Relaxed structures: MgZnO2

A uniaxial stress strained MgZnO2 along [0001]. Positive strain is tensile. Indices refer to the conventional cell of the ordered crystal (R-3m). On the cubic axes of the simpler crystal in which Mg and Zn aren't told apart, [0001] is of the type <111>. The atoms and the rest of the lattice relaxed, so that the only stress is the imposed one.

MgZnO2 (R-3m), -0.75% uniaxial strain along [0001], relaxed in PBEsol (VASP):
{"group": "R-3m", "cell": {"a": 3.013, "c": 14.51}, "sites": [["Mg", "3b", 0, 0, 0.5], ["O", "6c", 0, 0, 0.2477], ["Zn", "3a", 0, 0, 0]]}

MgZnO2 (R-3m), -1.5% uniaxial strain along [0001], relaxed in PBEsol (VASP):
{"group": "R-3m", "cell": {"a": 3.018, "c": 14.4}, "sites": [["Mg", "3b", 0, 0, 0.5], ["O", "6c", 0, 0, 0.2477], ["Zn", "3a", 0, 0, 0]]}

MgZnO2 (R-3m), -2.25% uniaxial strain along [0001], relaxed in PBEsol (VASP):
{"group": "R-3m", "cell": {"a": 3.024, "c": 14.291}, "sites": [["Mg", "3b", 0, 0, 0.5], ["O", "6c", 0, 0, 0.2477], ["Zn", "3a", 0, 0, 0]]}

MgZnO2 (R-3m), -2.25% uniaxial strain along [0001], other dimensions held, relaxed in PBEsol (VASP):
{"group": "R-3m", "cell": {"a": 3.007, "c": 14.291}, "sites": [["Mg", "3b", 0, 0, 0.5], ["O", "6c", 0, 0, 0.2476], ["Zn", "3a", 0, 0, 0]]}
